Relaxed structures: Ca2PtAu

In Ca2PtAu, one Au atom in 8 was replaced by Cu, Pd or In. All runs used one cell of 32 atoms, in which the atoms and the lattice relaxed.

Ca2PtAu (P4/mmm), relaxed in r2SCAN:
{"group": "P4/mmm", "cell": {"a": 3.541, "c": 7.059}, "sites": [["Au", "1d", 0.5, 0.5, 0.5], ["Ca", "2g", 0, 0, 0.2377], ["Pt", "1c", 0.5, 0.5, 0]]}

Ca2PtAu (P4/mmm), relaxed in HSE06:
{"group": "P4/mmm", "cell": {"a": 3.577, "c": 7.112}, "sites": [["Au", "1d", 0.5, 0.5, 0.5], ["Ca", "2g", 0, 0, 0.2366], ["Pt", "1c", 0.5, 0.5, 0]]}

Cu substituting for Au in Ca2PtAu (P4/mmm), 1 in 8, relaxed in r2SCAN:
{"group": "I4/mmm", "cell": {"a": 10.012, "c": 14.077}, "sites": [["Au", "2b", 0, 0, 0.5], ["Au", "4c", 0, 0.5, 0], ["Au", "8h", 0.2472, 0.2472, 0], ["Ca", "16n", 0, 0.2497, 0.1309], ["Ca", "16n", 0, 0.2499, 0.369], ["Cu", "2a", 0, 0, 0], ["Pt", "4d", 0, 0.5, 0.25], ["Pt", "4e", 0, 0, 0.2476], ["Pt", "8f", 0.25, 0.25, 0.25]]}

Cu substituting for Au in Ca2PtAu (P4/mmm), 1 in 8, relaxed in PBEsol:
{"group": "I4/mmm", "cell": {"a": 9.908, "c": 13.936}, "sites": [["Au", "2b", 0, 0, 0.5], ["Au", "4c", 0, 0.5, 0], ["Au", "8h", 0.2481, 0.2481, 0], ["Ca", "16n", 0, 0.2496, 0.1306], ["Ca", "16n", 0, 0.25, 0.3691], ["Cu", "2a", 0, 0, 0], ["Pt", "4d", 0, 0.5, 0.25], ["Pt", "4e", 0, 0, 0.2481], ["Pt", "8f", 0.25, 0.25, 0.25]]}

Cu substituting for Au in Ca2PtAu (P4/mmm), 1 in 8, relaxed in HSE06:
{"group": "I4/mmm", "cell": {"a": 10.102, "c": 14.25}, "sites": [["Au", "2b", 0, 0, 0.5], ["Au", "4c", 0, 0.5, 0], ["Au", "8h", 0.247, 0.247, 0], ["Ca", "16n", 0, 0.2498, 0.3684], ["Ca", "16n", 0, 0.2503, 0.132], ["Cu", "2a", 0, 0, 0], ["Pt", "4d", 0, 0.5, 0.25], ["Pt", "4e", 0, 0, 0.2476], ["Pt", "8f", 0.25, 0.25, 0.25]]}

Pd substituting for Au in Ca2PtAu (P4/mmm), 1 in 8, relaxed in r2SCAN:
{"group": "I4/mmm", "cell": {"a": 9.971, "c": 14.171}, "sites": [["Au", "2b", 0, 0, 0.5], ["Au", "4c", 0, 0.5, 0], ["Au", "8h", 0.2485, 0.2485, 0], ["Ca", "16n", 0, 0.2482, 0.1306], ["Ca", "16n", 0, 0.2504, 0.3682], ["Pd", "2a", 0, 0, 0], ["Pt", "4d", 0, 0.5, 0.25], ["Pt", "4e", 0, 0, 0.2493], ["Pt", "8f", 0.25, 0.25, 0.25]]}

Pd substituting for Au in Ca2PtAu (P4/mmm), 1 in 8, relaxed in PBEsol:
{"group": "I4/mmm", "cell": {"a": 9.867, "c": 14.026}, "sites": [["Au", "2b", 0, 0, 0.5], ["Au", "4c", 0, 0.5, 0], ["Au", "8h", 0.2488, 0.2488, 0], ["Ca", "16n", 0, 0.2482, 0.1303], ["Ca", "16n", 0, 0.2504, 0.3685], ["Pd", "2a", 0, 0, 0], ["Pt", "4d", 0, 0.5, 0.25], ["Pt", "4e", 0, 0, 0.2495], ["Pt", "8f", 0.25, 0.25, 0.25]]}

Pd substituting for Au in Ca2PtAu (P4/mmm), 1 in 8, relaxed in HSE06:
{"group": "I4/mmm", "cell": {"a": 10.053, "c": 14.338}, "sites": [["Au", "2b", 0, 0, 0.5], ["Au", "4c", 0, 0.5, 0], ["Au", "8h", 0.2491, 0.2491, 0], ["Ca", "16n", 0, 0.2479, 0.1311], ["Ca", "16n", 0, 0.2503, 0.3673], ["Pd", "2a", 0, 0, 0], ["Pt", "4d", 0, 0.5, 0.25], ["Pt", "4e", 0, 0, 0.2496], ["Pt", "8f", 0.25, 0.25, 0.25]]}

In substituting for Au in Ca2PtAu (P4/mmm), 1 in 8, relaxed in r2SCAN:
{"group": "I4/mmm", "cell": {"a": 10.032, "c": 14.246}, "sites": [["Au", "2b", 0, 0, 0.5], ["Au", "4c", 0, 0.5, 0], ["Au", "8h", 0.2426, 0.2426, 0], ["Ca", "16n", 0, 0.2471, 0.3702], ["Ca", "16n", 0, 0.2551, 0.1345], ["In", "2a", 0, 0, 0], ["Pt", "4d", 0, 0.5, 0.25], ["Pt", "4e", 0, 0, 0.2445], ["Pt", "8f", 0.25, 0.25, 0.25]]}

In substituting for Au in Ca2PtAu (P4/mmm), 1 in 8, relaxed in PBEsol:
{"group": "I4/mmm", "cell": {"a": 9.931, "c": 14.094}, "sites": [["Au", "2b", 0, 0, 0.5], ["Au", "4c", 0, 0.5, 0], ["Au", "8h", 0.2425, 0.2425, 0], ["Ca", "16n", 0, 0.2474, 0.3704], ["Ca", "16n", 0, 0.2553, 0.1343], ["In", "2a", 0, 0, 0], ["Pt", "4d", 0, 0.5, 0.25], ["Pt", "4e", 0, 0, 0.2446], ["Pt", "8f", 0.25, 0.25, 0.25]]}

In substituting for Au in Ca2PtAu (P4/mmm), 1 in 8, relaxed in HSE06:
{"group": "I4/mmm", "cell": {"a": 10.103, "c": 14.419}, "sites": [["Au", "2b", 0, 0, 0.5], ["Au", "4c", 0, 0.5, 0], ["Au", "8h", 0.241, 0.241, 0], ["Ca", "16n", 0, 0.2473, 0.3694], ["Ca", "16n", 0, 0.2551, 0.1354], ["In", "2a", 0, 0, 0], ["Pt", "4d", 0, 0.5, 0.25], ["Pt", "4e", 0, 0, 0.2438], ["Pt", "8f", 0.25, 0.25, 0.25]]}
